Relaxed structures: CaCdCl4

In CaCdCl4, every Cl atom was replaced by Br or I. Each began in the structure of CaCdCl4, and the atoms and the lattice relaxed within its symmetry.

CaCdBr4 (C2/m), held on the lattice of CaCdCl4, relaxed in PBE+D3(BJ) (GPAW):
{"group": "C2/m", "cell": {"a": 11.707, "b": 3.972, "c": 6.846, "beta": 101.32}, "sites": [["Br", "4i", 0.1356, 0, 0.3893], ["Br", "4i", 0.1384, 0.5, 0.8731], ["Ca", "2a", 0, 0, 0], ["Cd", "2d", 0, 0.5, 0.5]]}
